Relaxed structures: InSn

The amount of Zn in InSn was varied, by putting it in place of one In atom in cells of 32, 16 and 8 atoms. In each cell the atoms and the lattice relaxed.

InSn (Pmmn), relaxed in PBEsol (our DFT code) (doubtful: the k-mesh, or the interpolation on it, may be too coarse):
{"group": "Pmmn", "origin": 2, "cell": {"a": 3.482, "b": 4.454, "c": 6.713}, "sites": [["In", "2a", 0.25, 0.25, 0.374], ["Sn", "2a", 0.25, 0.25, 0.8709]]}

InSn (Pmmn), relaxed in r2SCAN (our DFT code) (doubtful: the k-mesh, or the interpolation on it, may be too coarse):
{"group": "Pmmn", "origin": 2, "cell": {"a": 3.54, "b": 4.479, "c": 6.766}, "sites": [["In", "2a", 0.25, 0.25, 0.3692], ["Sn", "2a", 0.25, 0.25, 0.8646]]}

InSn (Pmmn), relaxed in mBEEF (VASP):
{"group": "Pmmn", "origin": 2, "cell": {"a": 3.485, "b": 4.498, "c": 6.701}, "sites": [["In", "2a", 0.25, 0.25, 0.3733], ["Sn", "2a", 0.25, 0.25, 0.8702]]}

InSn (Pmmn), relaxed in MS-PBEl (VASP) (doubtful: the k-mesh, or the interpolation on it, may be too coarse):
{"group": "Pmmn", "origin": 2, "cell": {"a": 3.498, "b": 4.497, "c": 6.739}, "sites": [["In", "2a", 0.25, 0.25, 0.3738], ["Sn", "2a", 0.25, 0.25, 0.8708]]}

InSn (Pmmn), relaxed in HSE06 (our DFT code) (doubtful: the k-mesh, or the interpolation on it, may be too coarse):
{"group": "Pmmn", "origin": 2, "cell": {"a": 3.466, "b": 4.502, "c": 6.921}, "sites": [["In", "2a", 0.25, 0.25, 0.3768], ["Sn", "2a", 0.25, 0.25, 0.8772]]}

Zn substituting for In in InSn (Pmmn), 6.25% Zn, relaxed in PBEsol (our DFT code) (doubtful: the k-mesh, or the interpolation on it, may be too coarse):
{"group": "Fmm2", "cell": {"a": 12.887, "b": 19.732, "c": 12.956}, "sites": [["In", "4a", 0, 0, 0.3148], ["In", "8b", 0.25, 0.25, 0.3133], ["In", "8c", 0, 0.249, 0.3123], ["In", "8d", 0.2411, 0, 0.8102], ["In", "16e", 0.1236, 0.1254, 0.6888], ["In", "16e", 0.1256, 0.124, 0.1872], ["Sn", "4a", 0, 0, 0.0569], ["Sn", "4a", 0, 0, 0.5806], ["Sn", "8b", 0.25, 0.25, 0.0626], ["Sn", "8c", 0, 0.2489, 0.0622], ["Sn", "8d", 0.2487, 0, 0.5625], ["Sn", "16e", 0.123, 0.1223, 0.9333], ["Sn", "16e", 0.1249, 0.1236, 0.4372], ["Zn", "4a", 0, 0, 0.8157]]}

Zn substituting for In in InSn (Pmmn), 6.25% Zn, relaxed in HSE06 (our DFT code) (doubtful: the k-mesh, or the interpolation on it, may be too coarse):
{"group": "Fmm2", "cell": {"a": 13.031, "b": 19.964, "c": 13.095}, "sites": [["In", "4a", 0, 0, 0.3168], ["In", "8b", 0.25, 0.25, 0.3153], ["In", "8c", 0, 0.2496, 0.3126], ["In", "8d", 0.2426, 0, 0.8087], ["In", "16e", 0.1238, 0.126, 0.6878], ["In", "16e", 0.1256, 0.1241, 0.1865], ["Sn", "4a", 0, 0, 0.0592], ["Sn", "4a", 0, 0, 0.5827], ["Sn", "8b", 0.25, 0.25, 0.0636], ["Sn", "8c", 0, 0.2481, 0.0616], ["Sn", "8d", 0.2474, 0, 0.5613], ["Sn", "16e", 0.1226, 0.1212, 0.9328], ["Sn", "16e", 0.1246, 0.1241, 0.4374], ["Zn", "4a", 0, 0, 0.817]]}

Zn substituting for In in InSn (Pmmn), 12.5% Zn, relaxed in PBEsol (our DFT code) (doubtful: the k-mesh, or the interpolation on it, may be too coarse):
{"group": "Fmm2", "cell": {"a": 8.561, "b": 14.486, "c": 13.153}, "sites": [["In", "4a", 0, 0, 0.5061], ["In", "8c", 0, 0.2414, 0.5008], ["In", "16e", 0.2414, 0.1258, 0.8762], ["Sn", "4a", 0, 0, 0.2639], ["Sn", "4a", 0, 0, 0.758], ["Sn", "8c", 0, 0.246, 0.7451], ["Sn", "16e", 0.231, 0.116, 0.1198], ["Zn", "4a", 0, 0, 0.9959]]}

Zn substituting for In in InSn (Pmmn), 12.5% Zn, relaxed in HSE06 (our DFT code) (doubtful: the k-mesh, or the interpolation on it, may be too coarse):
{"group": "Fmm2", "cell": {"a": 8.68, "b": 14.662, "c": 13.283}, "sites": [["In", "4a", 0, 0, 0.5077], ["In", "8c", 0, 0.2443, 0.5005], ["In", "16e", 0.2456, 0.1275, 0.8753], ["Sn", "4a", 0, 0, 0.2639], ["Sn", "4a", 0, 0, 0.7633], ["Sn", "8c", 0, 0.2433, 0.7415], ["Sn", "16e", 0.2328, 0.1148, 0.121], ["Zn", "4a", 0, 0, 0.996]]}

Zn substituting for In in InSn (Pmmn), 25% Zn, relaxed in PBEsol (our DFT code) (doubtful: the k-mesh, or the interpolation on it, may be too coarse):
8
Lattice="-3.4 4.0971 -0.0616 -3.4 -4.0971 -0.0616 3.2712 0 7.1757" pbc="T T T"
Sn -4.268 -1.024 0.918
Sn -0.868 -1.024 0.98
Zn -2.598 -3.073 2.626
In -2.599 1.024 2.644
In -0.929 -1.024 4.33
In -0.929 3.073 4.33
Sn 0.739 1.024 6.148
Sn -2.664 1.024 6.234

Zn substituting for In in InSn (Pmmn), 25% Zn, relaxed in r2SCAN (our DFT code) (doubtful: the k-mesh, or the interpolation on it, may be too coarse):
8
Lattice="-3.4217 4.1757 -0.062 -3.4217 -4.1757 -0.062 3.2924 0 7.198" pbc="T T T"
Sn -4.296 -1.044 0.946
Sn -0.874 -1.044 1.008
Zn -2.615 -3.132 2.627
In -2.615 1.044 2.644
In -0.934 -1.044 4.344
In -0.934 3.132 4.344
Sn 0.745 1.044 6.096
Sn -2.681 1.044 6.287

Zn substituting for In in InSn (Pmmn), 25% Zn, relaxed in MS-PBEl (VASP) (doubtful: the k-mesh, or the interpolation on it, may be too coarse):
8
Lattice="-3.4081 4.147 -0.0617 -3.4081 -4.147 -0.0617 3.279 0 7.1963" pbc="T T T"
Sn -4.278 -1.037 0.93
Sn -0.87 -1.037 0.991
Zn -2.604 -3.11 2.572
In -2.605 1.037 2.661
In -0.931 -1.037 4.352
In -0.931 3.11 4.352
Sn 0.74 1.037 6.176
Sn -2.67 1.037 6.256

Zn substituting for In in InSn (Pmmn), 25% Zn, relaxed in HSE06 (our DFT code) (doubtful: the k-mesh, or the interpolation on it, may be too coarse):
8
Lattice="-3.4335 4.1608 -0.0622 -3.4335 -4.1608 -0.0622 3.3031 0 7.2601" pbc="T T T"
Sn -4.31 -1.04 0.908
Sn -0.876 -1.04 0.97
Zn -2.624 -3.121 2.643
In -2.624 1.04 2.662
In -0.938 -1.04 4.393
In -0.938 3.121 4.393
Sn 0.746 1.04 6.244
Sn -2.691 1.04 6.33
